Relaxed structures: NbReS4

Biaxial strain was applied to a sheet of NbReS4 in its plane. Positive strain is tensile. Only the atoms relaxed in the strained cells.

A sheet of NbReS4, +1.2% biaxial strain in its plane, relaxed in PBEsol (VASP):
6
Lattice="5.5524 0 0 0 3.204 0 0 0 16.1299" pbc="T T F"
S 3.66 0 6.531
S 0.974 1.602 6.483
Nb 0.004 0 8.065
Re 2.759 1.602 8.065
S 3.66 0 9.599
S 0.974 1.602 9.647

A sheet of NbReS4, +2.4% biaxial strain in its plane, relaxed in PBEsol (VASP):
6
Lattice="5.6182 0 0 0 3.242 0 0 0 16.1299" pbc="T T F"
S 3.701 0 6.544
S 0.987 1.621 6.497
Nb 0.004 0 8.065
Re 2.791 1.621 8.065
S 3.701 0 9.586
S 0.987 1.621 9.633

A sheet of NbReS4, +4.8% biaxial strain in its plane, relaxed in PBEsol (VASP):
6
Lattice="5.7499 0 0 0 3.318 0 0 0 16.1299" pbc="T T F"
S 1.014 1.659 6.522
S 3.784 0 6.57
Nb 0.004 0 8.065
Re 2.856 1.659 8.065
S 3.784 0 9.56
S 1.014 1.659 9.608
